Relaxed structures: Rb2Co2NiS4

In Rb2Co2NiS4, one Ni atom in 4 was replaced by Fe, Pd or Au. All runs used one cell of 36 atoms, in which the atoms and the lattice relaxed.

Rb2Co2NiS4 (Fmmm), spin-polarized, relaxed in HSE06:
{"group": "Fmmm", "cell": {"a": 5.871, "b": 9.934, "c": 14.183}, "sites": [["Co", "8e", 0.25, 0.25, 0], ["Ni", "4a", 0, 0, 0], ["Rb", "8i", 0, 0, 0.3381], ["S", "16m", 0, 0.1663, 0.1025]]}

Fe substituting for Ni in Rb2Co2NiS4 (Fmmm), 1 in 4, spin-polarized, relaxed in HSE06:
{"group": "Immm", "cell": {"a": 9.94, "b": 11.754, "c": 14.225}, "sites": [["Co", "8n", 0.2496, 0.3754, 0.5], ["Co", "8n", 0.25, 0.375, 0], ["Fe", "2a", 0, 0, 0], ["Ni", "2d", 0, 0.5, 0], ["Ni", "4h", 0, 0.2488, 0.5], ["Rb", "4i", 0, 0, 0.3379], ["Rb", "4j", 0, 0.5, 0.3383], ["Rb", "8l", 0, 0.2512, 0.1626], ["S", "8m", 0.1662, 0.5, 0.1022], ["S", "8m", 0.1706, 0, 0.104], ["S", "16o", 0.1664, 0.25, 0.3979]]}

Fe substituting for Ni in Rb2Co2NiS4 (Fmmm), 1 in 4, spin-polarized, relaxed in PBEsol:
{"group": "Immm", "cell": {"a": 9.782, "b": 11.294, "c": 13.944}, "sites": [["Co", "8n", 0.2465, 0.1242, 0], ["Co", "8n", 0.2494, 0.1244, 0.5], ["Fe", "2a", 0, 0, 0], ["Ni", "2d", 0, 0.5, 0], ["Ni", "4h", 0, 0.248, 0.5], ["Rb", "4i", 0, 0, 0.3402], ["Rb", "4j", 0, 0.5, 0.3417], ["Rb", "8l", 0, 0.2518, 0.1608], ["S", "8m", 0.1665, 0.5, 0.104], ["S", "8m", 0.1678, 0, 0.1064], ["S", "16o", 0.1674, 0.2509, 0.3967]]}

Fe substituting for Ni in Rb2Co2NiS4 (Fmmm), 1 in 4, spin-polarized, relaxed in r2SCAN:
{"group": "Immm", "cell": {"a": 9.883, "b": 11.543, "c": 14.049}, "sites": [["Co", "8n", 0.2485, 0.1238, 0], ["Co", "8n", 0.2498, 0.1251, 0.5], ["Fe", "2a", 0, 0, 0], ["Ni", "2d", 0, 0.5, 0], ["Ni", "4h", 0, 0.2485, 0.5], ["Rb", "4i", 0, 0, 0.3375], ["Rb", "4j", 0, 0.5, 0.3383], ["Rb", "8l", 0, 0.2515, 0.1634], ["S", "8m", 0.1668, 0.5, 0.1036], ["S", "8m", 0.1694, 0, 0.1057], ["S", "16o", 0.1672, 0.2507, 0.3967]]}

Pd substituting for Ni in Rb2Co2NiS4 (Fmmm), 1 in 4, spin-polarized, relaxed in HSE06:
{"group": "Immm", "cell": {"a": 10.042, "b": 11.757, "c": 14.161}, "sites": [["Co", "8n", 0.2437, 0.374, 0.5], ["Co", "8n", 0.2498, 0.376, 0], ["Ni", "2d", 0, 0.5, 0], ["Ni", "4h", 0, 0.2476, 0.5], ["Pd", "2a", 0, 0, 0], ["Rb", "4i", 0, 0, 0.338], ["Rb", "4j", 0, 0.5, 0.3358], ["Rb", "8l", 0, 0.2491, 0.1604], ["S", "8m", 0.1651, 0.5, 0.1026], ["S", "8m", 0.1786, 0, 0.105], ["S", "16o", 0.1647, 0.2476, 0.3974]]}

Pd substituting for Ni in Rb2Co2NiS4 (Fmmm), 1 in 4, spin-polarized, relaxed in PBEsol:
{"group": "Immm", "cell": {"a": 9.954, "b": 11.275, "c": 13.852}, "sites": [["Co", "8n", 0.2421, 0.3744, 0.5], ["Co", "8n", 0.2496, 0.3757, 0], ["Ni", "2d", 0, 0.5, 0], ["Ni", "4h", 0, 0.2491, 0.5], ["Pd", "2a", 0, 0, 0], ["Rb", "4i", 0, 0, 0.3401], ["Rb", "4j", 0, 0.5, 0.3381], ["Rb", "8l", 0, 0.2487, 0.1577], ["S", "8m", 0.1648, 0.5, 0.1043], ["S", "8m", 0.1798, 0, 0.107], ["S", "16o", 0.1641, 0.2476, 0.3955]]}

Pd substituting for Ni in Rb2Co2NiS4 (Fmmm), 1 in 4, spin-polarized, relaxed in r2SCAN:
{"group": "Immm", "cell": {"a": 10.026, "b": 11.54, "c": 13.978}, "sites": [["Co", "8n", 0.2425, 0.3741, 0.5], ["Co", "8n", 0.2498, 0.376, 0], ["Ni", "2d", 0, 0.5, 0], ["Ni", "4h", 0, 0.2479, 0.5], ["Pd", "2a", 0, 0, 0], ["Rb", "4i", 0, 0, 0.3372], ["Rb", "4j", 0, 0.5, 0.3354], ["Rb", "8l", 0, 0.2485, 0.1603], ["S", "8m", 0.1652, 0.5, 0.104], ["S", "8m", 0.1802, 0, 0.1067], ["S", "16o", 0.1647, 0.2475, 0.3959]]}

Au substituting for Ni in Rb2Co2NiS4 (Fmmm), 1 in 4, spin-polarized, relaxed in HSE06:
{"group": "Immm", "cell": {"a": 10.104, "b": 11.77, "c": 14.207}, "sites": [["Au", "2a", 0, 0, 0], ["Co", "8n", 0.2413, 0.3736, 0.5], ["Co", "8n", 0.2495, 0.3766, 0], ["Ni", "2d", 0, 0.5, 0], ["Ni", "4h", 0, 0.2462, 0.5], ["Rb", "4i", 0, 0, 0.3386], ["Rb", "4j", 0, 0.5, 0.3336], ["Rb", "8l", 0, 0.2493, 0.1607], ["S", "8m", 0.1642, 0.5, 0.1022], ["S", "8m", 0.1898, 0, 0.1078], ["S", "16o", 0.1641, 0.2461, 0.3978]]}

Au substituting for Ni in Rb2Co2NiS4 (Fmmm), 1 in 4, spin-polarized, relaxed in PBEsol:
{"group": "Immm", "cell": {"a": 10.045, "b": 11.296, "c": 13.787}, "sites": [["Au", "2a", 0, 0, 0], ["Co", "8n", 0.2362, 0.3761, 0.5], ["Co", "8n", 0.2498, 0.377, 0], ["Ni", "2d", 0, 0.5, 0], ["Ni", "4h", 0, 0.248, 0.5], ["Rb", "4i", 0, 0, 0.3418], ["Rb", "4j", 0, 0.5, 0.3383], ["Rb", "8l", 0, 0.2507, 0.1586], ["S", "8m", 0.1639, 0.5, 0.1048], ["S", "8m", 0.1845, 0, 0.1077], ["S", "16o", 0.1636, 0.2467, 0.3956]]}

Au substituting for Ni in Rb2Co2NiS4 (Fmmm), 1 in 4, spin-polarized, relaxed in r2SCAN:
{"group": "Immm", "cell": {"a": 10.104, "b": 11.538, "c": 14.012}, "sites": [["Au", "2a", 0, 0, 0], ["Co", "8n", 0.2403, 0.3737, 0.5], ["Co", "8n", 0.2496, 0.3766, 0], ["Ni", "2d", 0, 0.5, 0], ["Ni", "4h", 0, 0.2458, 0.5], ["Rb", "4i", 0, 0, 0.3371], ["Rb", "4j", 0, 0.5, 0.3334], ["Rb", "8l", 0, 0.2481, 0.1601], ["S", "8m", 0.1642, 0.5, 0.1037], ["S", "8m", 0.1909, 0, 0.1097], ["S", "16o", 0.1638, 0.2461, 0.3963]]}
